Monoclinic Cs2ThBr2I4 from first principles

The starting structure is a calculated one from the Alexandria database (agm004565459).

The geometry is from r2SCAN (our DFT code, 500 eV cutoff) under symmetry constraints. Single-point runs followed with the hybrid HSE06 (our DFT code). Values from PBEsol (our DFT code) follow a separate relaxation.

Computing times, on virtual CPUs of a shared AMD EPYC server
Method | k-points | One run
r2SCAN (our DFT code) | 4×4×4 | 84 s on 1 CPU
PBEsol (our DFT code) | 4×4×4 | 54 s on 1 CPU
r2SCAN+D3(BJ)-ATM+SOC (our DFT code) | 4×4×4 | 50 s on 4 CPUs
TASK (VASP) | 4×4×4 | not given
HSE06 (our DFT code) | 2×2×2 | 49 s on 1 CPU
DD-r2SCANH+SOC (our DFT code) | 2×2×2 | 2.3 min on 4 CPUs
One run is the wall time to compute the 9-atom cell from scratch, at fixed geometry with those k-points, plus any analysis of its bands, orbitals and charges, which differs between methods. One run of DD-r2SCANH+SOC (our DFT code) leaves out the run for its permittivity.

Spin-orbit coupling is left out of the properties listed below, though the crystal holds I and Th. The formation energy's elemental references include the Br2 molecule and the I2 molecule.

The crystal is monoclinic (C2/m). Its primitive cell in POSCAR format:
Cs2ThBr2I4
1.0
7.0505 -4.2973 0.0635
7.0505 4.2973 0.0635
-0.7946 0 6.8978
Br I Cs Th
2 4 2 1
Direct
0.156 0.156 0.2869
0.844 0.844 0.7131
0.8422 0.3557 0.7818
0.1578 0.6443 0.2182
0.6443 0.1578 0.2182
0.3557 0.8422 0.7818
0.3393 0.3393 0.721
0.6607 0.6607 0.279
0 0 0

Th has 2 Br at 2.81 and 4 I at 3.09 Å.

Property | Method and value
Band gap (eV) | r2SCAN gives 3.69, HSE06 gives 4.17, PBEsol gives 3.21
Formation energy (eV/atom) | r2SCAN gives −1.951, PBEsol gives −1.736
Volume per atom (Å³) | r2SCAN gives 46.49, PBEsol gives 43.60
Harmonic-mean electron mass (m_e) | PBEsol gives 1.372
Long-wavelength refractive index | r2SCAN gives 1.82, PBEsol gives 1.93
Highest TO phonon at Γ (cm⁻¹) | r2SCAN gives 188, PBEsol gives 191

In r2SCAN the valence edge is mainly I p. The hybrid DD-r2SCANH+SOC in our DFT code disagrees on the band gap, giving 5.33 eV.

At 0 K, r2SCAN finds a vibration that is very soft or unstable.